Relaxed structures: MgLa2O4

Films of MgLa2O4 with (110) faces were cut to different thicknesses. Each has the bulk's composition, and bare surfaces. Indices refer to the conventional cell of the ordered crystal (Cmce). The in-plane lattice was held at the bulk's, and all atoms relaxed.

The (110) surface of MgLa2O4 (Cmce), 5.0 Å film, relaxed in HSE06:
14
Lattice="5.6071 0 0 0 6.7912 0 0 0 17.8562" pbc="T T F"
La 2.514 3.597 6.796
O 0.305 3.972 6.888
O 1.752 1.524 6.955
Mg 0.098 2.097 7.853
O 3.91 2.6 8.414
O 2.859 5.143 8.619
La 2.58 0.661 8.932
La 5.384 4.942 8.924
O 0.055 0.46 9.237
O 1.106 3.002 9.443
Mg 2.902 3.506 10.003
O 4.556 4.078 10.901
O 3.108 1.63 10.969
La 5.317 2.005 11.061

The (110) surface of MgLa2O4 (Cmce), 5.0 Å film, relaxed in PBEsol:
14
Lattice="5.5983 0 0 0 6.7509 0 0 0 17.8562" pbc="T T F"
La 2.512 3.584 6.814
O 0.303 3.948 6.881
O 1.771 1.504 6.957
Mg 0.093 2.068 7.832
O 3.909 2.596 8.431
O 2.834 5.113 8.632
La 2.574 0.663 8.942
La 5.373 4.907 8.914
O 0.035 0.456 9.224
O 1.11 2.974 9.425
Mg 2.892 3.502 10.024
O 4.57 4.065 10.899
O 3.102 1.622 10.975
La 5.311 1.985 11.042

The (110) surface of MgLa2O4 (Cmce), 5.0 Å film, relaxed in r2SCAN:
14
Lattice="5.6064 0 0 0 6.8135 0 0 0 17.8562" pbc="T T F"
La 2.525 3.608 6.786
O 0.298 3.971 6.871
O 1.764 1.522 6.954
Mg 0.1 2.095 7.849
O 3.918 2.632 8.424
O 2.807 5.154 8.639
La 2.604 0.666 8.938
La 5.407 4.955 8.918
O 0.004 0.467 9.217
O 1.115 2.99 9.432
Mg 2.903 3.526 10.007
O 4.567 4.1 10.903
O 3.102 1.65 10.985
La 5.328 2.013 11.071

The (110) surface of MgLa2O4 (Cmce), 7.5 Å film, relaxed in HSE06:
21
Lattice="5.6071 0 0 0 6.7912 0 0 0 20.362" pbc="T T F"
O 1.893 1.726 6.722
La 2.524 3.825 6.898
O 0.369 4.119 7.024
Mg 0.096 2.145 7.739
O 3.936 2.899 8.467
O 5.131 0.356 8.555
La 2.814 0.775 8.568
La 5.577 4.951 9.183
O 2.431 5.291 9.189
O 1.219 2.615 9.302
Mg 2.804 3.362 10.181
O 4.388 4.108 11.06
O 3.176 1.432 11.173
La 0.03 1.772 11.179
La 2.793 5.948 11.794
O 0.476 6.368 11.807
O 1.672 3.825 11.895
Mg 5.511 4.578 12.623
O 5.238 2.604 13.338
La 3.084 2.898 13.464
O 3.714 4.997 13.64

The (110) surface of MgLa2O4 (Cmce), 7.5 Å film, relaxed in PBEsol:
21
Lattice="5.5983 0 0 0 6.7509 0 0 0 20.362" pbc="T T F"
O 1.903 1.743 6.734
La 2.524 3.846 6.942
O 0.368 4.136 7.054
Mg 0.096 2.149 7.724
O 3.937 2.89 8.483
O 5.133 0.369 8.594
La 2.81 0.777 8.575
La 5.575 4.933 9.224
O 2.441 5.261 9.207
O 1.221 2.618 9.287
Mg 2.799 3.342 10.181
La 0.023 1.75 11.138
O 4.377 4.065 11.075
O 3.157 1.422 11.155
La 2.788 5.906 11.787
O 0.466 6.314 11.768
O 1.661 3.794 11.879
Mg 5.502 4.535 12.638
O 5.231 2.547 13.308
La 3.074 2.838 13.42
O 3.695 4.941 13.628

The (110) surface of MgLa2O4 (Cmce), 7.5 Å film, relaxed in r2SCAN:
21
Lattice="5.6064 0 0 0 6.8135 0 0 0 20.362" pbc="T T F"
O 1.879 1.762 6.714
La 2.526 3.868 6.904
O 0.358 4.169 7.031
Mg 0.093 2.182 7.729
O 3.936 2.909 8.472
O 5.161 0.388 8.588
La 2.807 0.784 8.56
La 5.575 4.983 9.218
O 2.468 5.315 9.216
O 1.219 2.662 9.284
Mg 2.803 3.373 10.181
O 3.139 1.43 11.146
La 0.031 1.762 11.144
O 4.388 4.083 11.078
La 2.799 5.961 11.802
O 0.445 6.357 11.774
O 1.67 3.836 11.89
Mg 5.513 4.563 12.633
O 5.248 2.576 13.331
La 3.08 2.877 13.458
O 3.727 4.983 13.648

The (110) surface of MgLa2O4 (Cmce), 10.0 Å film, relaxed in HSE06:
28
Lattice="5.6071 0 0 0 6.7912 0 0 0 22.8678" pbc="T T F"
O 1.889 1.783 6.675
La 2.523 3.871 6.929
O 0.338 4.204 7.006
Mg 0.112 2.199 7.646
La 2.81 0.779 8.544
O 3.987 2.903 8.474
O 5.239 0.434 8.666
O 2.457 5.298 9.109
O 1.247 2.702 9.185
La 5.574 4.964 9.177
Mg 2.792 3.412 10.182
O 3.135 1.298 10.905
La 5.512 1.815 10.869
O 4.439 4.014 11.097
O 1.635 3.829 11.77
La 2.709 6.029 11.999
O 0.331 6.545 11.962
Mg 5.595 4.432 12.686
La 2.77 2.879 13.691
O 4.051 5.142 13.683
O 5.26 2.546 13.758
O 2.436 0.619 14.202
La 0.007 0.274 14.324
O 1.183 4.941 14.393
Mg 2.916 5.645 15.222
O 3.142 3.639 15.862
La 5.326 3.973 15.939
O 4.692 6.061 16.193

The (110) surface of MgLa2O4 (Cmce), 10.0 Å film, relaxed in PBEsol:
28
Lattice="5.5983 0 0 0 6.7509 0 0 0 22.8678" pbc="T T F"
O 1.9 1.79 6.691
La 2.523 3.882 6.968
O 0.34 4.21 7.041
Mg 0.108 2.195 7.643
O 3.983 2.898 8.495
La 2.804 0.779 8.556
O 5.224 0.439 8.687
O 2.45 5.272 9.136
O 1.247 2.688 9.186
La 5.571 4.945 9.215
Mg 2.789 3.391 10.186
O 3.123 1.299 10.914
La 5.504 1.803 10.87
O 4.422 3.99 11.113
O 1.623 3.807 11.755
La 2.705 5.994 11.998
O 0.324 6.498 11.953
Mg 5.588 4.406 12.682
O 5.249 2.525 13.732
La 2.772 2.852 13.652
O 4.046 5.109 13.681
O 2.425 0.608 14.181
La 0.005 0.267 14.312
O 1.183 4.899 14.373
Mg 2.907 5.603 15.225
O 3.14 3.587 15.827
La 5.322 3.915 15.899
O 4.699 6.007 16.177

The (110) surface of MgLa2O4 (Cmce), 10.0 Å film, relaxed in r2SCAN:
28
Lattice="5.6064 0 0 0 6.8135 0 0 0 22.8678" pbc="T T F"
O 1.88 1.821 6.668
La 2.527 3.916 6.932
O 0.333 4.252 7.023
Mg 0.107 2.235 7.647
La 2.802 0.793 8.537
O 3.983 2.921 8.482
O 5.258 0.455 8.668
O 1.246 2.736 9.18
La 5.573 5.003 9.217
O 2.488 5.333 9.154
Mg 2.794 3.424 10.179
O 3.107 1.328 10.921
La 5.527 1.829 10.885
O 4.423 4.021 11.12
O 1.619 3.849 11.748
O 0.304 6.541 11.947
La 2.724 6.041 11.982
Mg 5.597 4.446 12.689
O 5.291 2.536 13.713
La 2.77 2.866 13.651
O 4.049 5.134 13.688
O 2.455 0.601 14.2
La 5.605 0.263 14.331
O 1.18 4.948 14.386
Mg 2.91 5.635 15.221
O 3.136 3.617 15.845
La 5.331 3.954 15.935
O 4.684 6.049 16.2

The (110) surface of MgLa2O4 (Cmce), 12.5 Å film, relaxed in HSE06:
35
Lattice="5.6071 0 0 0 6.7912 0 0 0 25.3736" pbc="T T F"
O 1.896 1.709 6.686
La 2.498 3.828 6.87
O 0.316 4.126 6.965
Mg 0.095 2.144 7.651
O 3.98 2.892 8.485
La 2.789 0.777 8.58
O 5.194 0.387 8.67
O 2.423 5.269 8.933
La 5.564 4.928 9.143
O 1.241 2.655 9.167
Mg 2.769 3.511 10.061
La 5.526 1.82 10.935
O 3.087 1.365 11.067
O 4.323 4.117 11.128
O 1.562 3.918 11.592
O 0.367 6.566 12.024
La 2.715 6.061 12.109
Mg 0 4.482 12.687
O 5.24 2.398 13.35
La 2.892 2.903 13.265
O 4.045 5.046 13.782
O 1.284 4.847 14.246
O 2.52 0.808 14.306
La 0.081 0.353 14.438
Mg 2.838 5.453 15.312
La 0.043 4.037 16.231
O 4.366 6.309 16.206
O 3.184 3.695 16.44
O 0.413 1.786 16.704
La 2.818 1.396 16.794
O 1.627 6.073 16.888
Mg 5.512 0.029 17.723
O 5.291 4.838 18.408
La 3.109 5.136 18.504
O 3.711 0.464 18.687

The (110) surface of MgLa2O4 (Cmce), 12.5 Å film, relaxed in PBEsol:
35
Lattice="5.5983 0 0 0 6.7509 0 0 0 25.3736" pbc="T T F"
O 1.914 1.706 6.708
La 2.509 3.827 6.915
O 0.329 4.126 7.009
Mg 0.1 2.131 7.654
O 3.987 2.879 8.51
La 2.792 0.77 8.601
O 5.19 0.387 8.707
O 2.423 5.238 8.972
O 1.25 2.635 9.174
La 5.571 4.901 9.19
Mg 2.775 3.474 10.083
La 5.523 1.807 10.937
O 3.082 1.372 11.077
O 4.312 4.095 11.151
O 1.549 3.887 11.588
O 0.369 6.527 12.016
La 2.713 6.026 12.104
Mg 0 4.456 12.687
La 2.886 2.885 13.269
O 5.229 2.384 13.358
O 4.049 5.024 13.785
O 1.287 4.816 14.222
O 2.517 0.788 14.297
La 0.076 0.353 14.437
Mg 2.823 5.437 15.29
La 0.027 4.01 16.184
O 4.348 6.276 16.199
O 3.175 3.673 16.401
O 0.408 1.773 16.667
La 2.806 1.39 16.772
O 1.612 6.032 16.864
Mg 5.498 0.029 17.719
O 5.269 4.785 18.365
La 3.09 5.084 18.458
O 3.684 0.454 18.666

The (110) surface of MgLa2O4 (Cmce), 12.5 Å film, relaxed in r2SCAN:
35
Lattice="5.6064 0 0 0 6.8135 0 0 0 25.3736" pbc="T T F"
O 1.895 1.766 6.671
La 2.514 3.887 6.888
O 0.324 4.197 6.993
Mg 0.101 2.195 7.646
O 3.99 2.917 8.495
La 2.791 0.797 8.564
O 5.228 0.422 8.672
O 2.466 5.316 9.014
O 1.253 2.699 9.156
La 5.575 4.98 9.197
Mg 2.781 3.51 10.08
La 5.542 1.836 10.929
O 3.068 1.39 11.057
O 4.325 4.112 11.152
O 1.556 3.926 11.592
O 0.34 6.572 11.985
La 2.723 6.078 12.076
Mg 0 4.497 12.687
La 2.884 2.915 13.297
O 5.267 2.422 13.388
O 4.05 5.068 13.781
O 1.281 4.882 14.221
O 2.538 0.791 14.317
La 0.064 0.344 14.444
Mg 2.825 5.483 15.293
La 0.032 4.014 16.177
O 4.354 6.294 16.217
O 3.14 3.678 16.359
O 0.378 1.758 16.702
La 2.815 1.383 16.809
O 1.616 6.077 16.878
Mg 5.506 6.798 17.727
O 5.282 4.797 18.38
La 3.092 5.107 18.485
O 3.712 0.415 18.702
